Relaxed structures from a DFT study of Ir on C's site in SiC (F-43m)

They can include metastable forms, forms that only their symmetry keeps from distorting, and reference structures, such as a clean host or a free molecule. Many lattices were held, and may come from another functional.

A supercell with the defect (31 C, 1 Ir and 32 Si atoms, charge +1), relaxed in r2SCAN:
64
Lattice="0 8.7081 0 -8.7081 0 0 0 0 8.7081" pbc="T T T"
Ir -7.62 1.089 1.088
C -3.266 1.089 1.088
C -5.399 3.309 1.094
C -1.132 3.309 1.082
C -7.62 5.443 1.088
C -3.266 5.443 1.088
C -5.399 7.576 1.082
C -1.132 7.576 1.094
Si -2.189 -0.001 2.178
Si -4.342 2.178 2.178
Si -6.53 4.366 2.178
Si -2.204 4.381 2.186
Si -4.328 6.505 2.186
Si -0.001 6.519 2.178
Si -0.175 2.352 2.351
Si -6.357 8.534 2.351
C -5.399 1.095 3.309
C -1.132 1.083 3.309
C -7.614 3.309 3.309
C -3.268 3.27 3.27
C -5.438 5.441 3.27
C -1.093 5.445 3.27
C -7.626 7.576 3.309
C -3.264 7.615 3.27
Si -0.001 -0.001 4.366
Si -6.53 2.178 4.366
Si -2.204 2.186 4.38
Si -4.352 4.356 4.356
Si -0.009 4.381 4.38
Si -6.522 6.505 4.38
Si -2.179 6.529 4.356
Si -4.328 8.699 4.38
C -7.62 1.089 5.442
C -3.266 1.089 5.442
C -5.438 3.27 5.44
C -1.093 3.27 5.444
C -7.62 5.443 5.442
C -3.266 5.443 5.442
C -5.438 7.615 5.444
C -1.093 7.615 5.44
Si -6.53 -0.001 6.519
Si -4.328 2.186 6.504
Si -0.001 2.178 6.519
Si -6.522 4.381 6.504
Si -2.179 4.356 6.529
Si -4.352 6.529 6.529
Si -0.009 6.505 6.504
Si -2.204 8.699 6.504
C -5.399 1.083 7.576
C -1.132 1.095 7.576
C -7.626 3.309 7.576
C -3.264 3.27 7.615
C -5.438 5.445 7.615
C -1.093 5.441 7.615
C -7.614 7.576 7.576
C -3.268 7.615 7.615
Si -6.357 2.352 8.533
Si -0.175 8.534 8.533
Si -4.342 -0.001 8.707
Si -2.189 2.178 8.707
Si -4.328 4.381 8.699
Si -0.001 4.366 8.707
Si -6.53 6.519 8.707
Si -2.204 6.505 8.699

A supercell with the defect (107 C, 1 Ir and 108 Si atoms, charge +1), relaxed in r2SCAN:
216
Lattice="0 13.0622 0 -13.0622 0 0 0 0 13.0622" pbc="T T T"
Ir -11.976 1.086 1.091
C -7.616 1.088 1.089
C -3.269 1.088 1.089
C -9.748 3.314 1.092
C -5.443 3.268 1.089
C -1.138 3.315 1.083
C -11.974 5.446 1.089
C -7.602 5.461 1.091
C -3.284 5.461 1.086
C -9.794 7.62 1.089
C -5.443 7.619 1.088
C -1.091 7.619 1.089
C -11.974 9.793 1.089
C -7.601 9.778 1.086
C -3.284 9.778 1.091
C -9.747 11.924 1.083
C -1.138 11.924 1.093
C -5.443 11.971 1.089
Si -8.689 2.179 2.178
Si -4.359 2.18 2.18
Si -10.883 4.373 2.178
Si -6.526 4.36 2.18
Si -2.217 4.394 2.187
Si -8.702 6.536 2.18
Si -4.363 6.54 2.18
Si -0.003 6.536 2.18
Si -10.882 8.703 2.18
Si -6.522 8.699 2.18
Si -2.182 8.703 2.18
Si -8.668 10.845 2.187
Si -4.359 10.88 2.18
Si -0.001 10.866 2.178
Si -6.526 13.059 2.18
Si -2.196 13.061 2.178
Si -0.179 2.357 2.356
Si -10.705 12.883 2.356
C -9.747 1.094 3.315
C -5.443 1.088 3.268
C -1.138 1.084 3.315
C -11.969 3.315 3.315
C -7.615 3.269 3.269
C -3.275 3.272 3.273
C -9.793 5.447 3.269
C -5.443 5.447 3.269
C -1.096 5.452 3.273
C -11.974 7.619 3.268
C -7.616 7.619 3.269
C -3.27 7.62 3.269
C -9.79 9.787 3.273
C -5.442 9.792 3.269
C -1.092 9.792 3.269
C -11.978 11.924 3.315
C -7.61 11.966 3.273
C -3.271 11.97 3.269
Si -10.883 2.179 4.373
Si -6.526 2.18 4.359
Si -2.217 2.186 4.394
Si -8.705 4.357 4.357
Si -4.362 4.362 4.362
Si -0.01 4.394 4.394
Si -10.882 6.536 4.359
Si -6.53 6.532 4.358
Si -2.185 6.539 4.362
Si -8.7 8.701 4.362
Si -4.355 8.707 4.358
Si -0.003 8.703 4.359
Si -10.876 10.845 4.394
Si -6.523 10.877 4.362
Si -2.18 10.882 4.357
Si -8.668 13.052 4.394
Si -4.359 13.059 4.359
Si -0.001 13.061 4.373
C -11.974 1.088 5.446
C -9.793 3.269 5.447
C -5.443 3.269 5.447
C -7.619 5.444 5.444
C -3.269 5.446 5.446
C -9.793 7.619 5.447
C -5.443 7.619 5.445
C -1.092 7.62 5.447
C -7.616 9.793 5.446
C -3.267 9.795 5.444
C -5.442 11.97 5.447
C -1.092 11.97 5.448
C -7.601 1.091 5.461
C -3.284 1.086 5.461
C -1.096 3.272 5.452
C -11.971 5.461 5.461
C -11.976 9.778 5.461
C -9.79 11.966 5.452
Si -8.703 2.18 6.536
Si -4.363 2.18 6.54
Si -0.003 2.18 6.536
Si -10.882 4.36 6.536
Si -6.53 4.358 6.532
Si -2.185 4.362 6.539
Si -8.704 6.532 6.532
Si -4.356 6.533 6.533
Si -0.003 6.54 6.54
Si -10.882 8.7 6.54
Si -6.529 8.706 6.533
Si -2.181 8.707 6.532
Si -8.7 10.877 6.539
Si -4.355 10.881 6.532
Si -0.003 10.88 6.536
Si -10.882 13.059 6.536
Si -6.522 13.059 6.54
Si -2.182 13.059 6.536
C -9.794 1.088 7.62
C -5.443 1.089 7.62
C -1.091 1.088 7.62
C -11.974 3.268 7.62
C -7.616 3.269 7.619
C -3.27 3.269 7.62
C -9.793 5.447 7.619
C -5.443 5.444 7.62
C -1.092 5.447 7.621
C -11.973 7.619 7.62
C -7.618 7.62 7.62
C -3.268 7.619 7.62
C -9.793 9.792 7.62
C -5.443 9.795 7.62
C -1.092 9.792 7.619
C -11.974 11.971 7.62
C -7.616 11.97 7.621
C -3.27 11.97 7.619
Si -10.882 2.18 8.703
Si -6.522 2.18 8.699
Si -2.182 2.18 8.703
Si -8.7 4.362 8.7
Si -4.355 4.358 8.707
Si -0.003 4.36 8.703
Si -10.882 6.54 8.699
Si -6.529 6.534 8.706
Si -2.181 6.532 8.707
Si -8.704 8.708 8.707
Si -4.356 8.706 8.706
Si -0.003 8.699 8.699
Si -10.882 10.88 8.703
Si -6.53 10.881 8.707
Si -2.185 10.877 8.7
Si -8.702 13.06 8.703
Si -4.363 13.059 8.699
Si -0.003 13.059 8.703
C -11.974 1.088 9.793
C -7.602 1.086 9.779
C -3.284 1.091 9.778
C -9.79 3.273 9.787
C -5.442 3.269 9.793
C -1.092 3.269 9.792
C -7.616 5.446 9.793
C -3.267 5.444 9.796
C -11.976 5.461 9.779
C -9.793 7.62 9.793
C -5.443 7.62 9.795
C -1.092 7.619 9.793
C -11.971 9.778 9.778
C -7.619 9.795 9.796
C -3.269 9.793 9.793
C -9.793 11.971 9.792
C -5.443 11.97 9.793
C -1.096 11.966 9.787
Si -8.668 2.186 10.845
Si -10.876 4.394 10.845
Si -0.01 10.845 10.845
Si -2.217 13.052 10.845
Si -10.883 -0.001 10.866
Si -4.359 2.18 10.88
Si -0.001 2.179 10.866
Si -6.523 4.362 10.877
Si -2.179 4.357 10.882
Si -8.7 6.539 10.877
Si -4.355 6.532 10.881
Si -0.003 6.536 10.879
Si -10.882 8.703 10.88
Si -6.53 8.708 10.881
Si -2.185 8.701 10.877
Si -8.705 10.883 10.882
Si -4.362 10.877 10.877
Si -6.526 13.06 10.879
C -9.748 1.085 11.925
C -1.138 1.094 11.924
C -11.977 3.314 11.925
C -11.969 11.924 11.924
C -5.443 1.088 11.971
C -7.61 3.273 11.967
C -3.27 3.269 11.97
C -5.442 5.447 11.97
C -1.092 5.447 11.97
C -9.79 5.452 11.967
C -11.974 7.62 11.971
C -7.616 7.62 11.97
C -3.27 7.619 11.971
C -9.793 9.792 11.97
C -5.443 9.792 11.971
C -1.096 9.787 11.967
C -7.615 11.971 11.97
C -3.275 11.966 11.967
Si -10.708 2.354 12.885
Si -0.179 12.883 12.883
Si -8.689 -0.001 13.06
Si -6.526 2.18 13.059
Si -2.196 2.179 13.06
Si -8.668 4.394 13.053
Si -4.359 4.36 13.059
Si -0.001 4.373 13.06
Si -10.882 6.536 13.059
Si -6.522 6.54 13.059
Si -2.182 6.536 13.059
Si -8.703 8.703 13.059
Si -4.363 8.7 13.059
Si -0.003 8.703 13.059
Si -2.217 10.845 13.053
Si -10.883 10.866 13.061
Si -6.526 10.88 13.059
Si -4.359 13.059 13.059

A supercell with the defect (31 C, 1 Ir and 32 Si atoms, charge +1), relaxed in HSE06 with r2SCAN's correction to the forces for the k-mesh:
64
Lattice="0 8.6873 0 -8.6873 0 0 0 0 8.6873" pbc="T T T"
Ir -7.603 1.084 1.088
C -3.259 1.085 1.087
C -5.387 3.3 1.093
C -1.13 3.3 1.08
C -7.602 5.429 1.087
C -3.259 5.429 1.087
C -5.387 7.557 1.08
C -1.13 7.557 1.093
Si -2.183 0 2.172
Si -4.331 2.173 2.172
Si -6.514 4.356 2.172
Si -2.197 4.371 2.18
Si -4.316 6.49 2.18
Si 0 6.505 2.172
Si -0.176 2.35 2.348
Si -6.338 8.512 2.348
C -5.387 1.092 3.302
C -1.13 1.079 3.302
C -7.596 3.3 3.302
C -3.26 3.261 3.263
C -5.426 5.427 3.263
C -1.091 5.431 3.263
C -7.609 7.557 3.302
C -3.257 7.596 3.263
Si -4.341 4.347 4.345
Si -2.173 6.515 4.345
Si 0 0 4.354
Si -6.514 2.173 4.354
Si -2.197 2.182 4.369
Si -0.008 4.371 4.369
Si -6.506 6.49 4.369
Si -4.316 8.679 4.369
C -7.602 1.085 5.43
C -3.259 1.085 5.431
C -5.426 3.261 5.429
C -1.091 3.261 5.432
C -7.602 5.429 5.431
C -3.259 5.429 5.43
C -5.426 7.596 5.432
C -1.091 7.596 5.429
Si -6.514 0 6.503
Si -4.316 2.182 6.488
Si 0 2.173 6.503
Si -2.173 4.347 6.513
Si -6.506 4.371 6.488
Si -4.341 6.515 6.513
Si -0.008 6.49 6.488
Si -2.197 8.679 6.488
C -5.387 1.079 7.559
C -1.13 1.092 7.559
C -7.609 3.3 7.559
C -3.257 3.261 7.598
C -5.426 5.431 7.598
C -1.091 5.427 7.598
C -7.596 7.557 7.559
C -3.26 7.596 7.598
Si -6.339 2.348 8.511
Si -0.176 8.511 8.509
Si -4.331 0 8.686
Si -2.182 2.173 8.686
Si -4.316 4.371 8.677
Si 0 4.356 8.686
Si -6.514 6.505 8.686
Si -2.198 6.49 8.678

A supercell with the defect (31 C, 1 Ir and 32 Si atoms, charge +1), relaxed in PBEsol with r2SCAN's correction to the forces for the k-mesh:
64
Lattice="0 8.7165 0 -8.7165 0 0 0 0 8.7165" pbc="T T T"
Ir -7.627 1.089 1.09
C -3.27 1.089 1.09
C -5.405 3.312 1.098
C -1.134 3.312 1.083
C -7.628 5.447 1.09
C -3.27 5.447 1.091
C -5.405 7.582 1.083
C -1.135 7.582 1.099
Si -2.19 0.001 2.179
Si -4.346 2.18 2.178
Si -6.536 4.37 2.178
Si -2.205 4.386 2.189
Si -4.331 6.512 2.189
Si 0.001 6.527 2.179
Si -0.177 2.357 2.356
Si -6.359 8.54 2.356
C -5.405 1.097 3.313
C -1.135 1.08 3.314
C -7.62 3.312 3.313
C -3.272 3.272 3.274
C -5.445 5.445 3.274
C -1.095 5.449 3.274
C -7.636 7.582 3.314
C -3.268 7.622 3.274
Si 0.001 0.001 4.369
Si -6.536 2.18 4.368
Si -2.205 2.19 4.384
Si -4.355 4.361 4.359
Si -0.009 4.386 4.384
Si -6.527 6.512 4.384
Si -2.18 6.536 4.359
Si -4.331 8.707 4.384
C -7.628 1.089 5.449
C -3.27 1.088 5.449
C -5.445 3.272 5.447
C -7.628 5.447 5.449
C -3.27 5.447 5.449
C -1.095 7.622 5.447
C -1.095 3.272 5.451
C -5.445 7.622 5.451
Si -6.536 0.001 6.525
Si -4.33 2.19 6.51
Si 0.001 2.18 6.525
Si -6.526 4.386 6.51
Si -2.18 4.361 6.534
Si -4.355 6.536 6.534
Si -0.009 6.512 6.51
Si -2.205 8.707 6.51
C -5.405 1.081 7.584
C -1.134 1.097 7.584
C -7.636 3.312 7.584
C -3.267 3.272 7.624
C -5.445 5.449 7.624
C -1.095 5.445 7.624
C -7.62 7.582 7.584
C -3.272 7.622 7.624
Si -6.359 2.358 8.538
Si -0.177 8.54 8.538
Si -4.346 0.001 8.715
Si -2.189 2.18 8.715
Si -4.33 4.386 8.706
Si 0.001 4.37 8.715
Si -6.536 6.527 8.715
Si -2.205 6.512 8.706
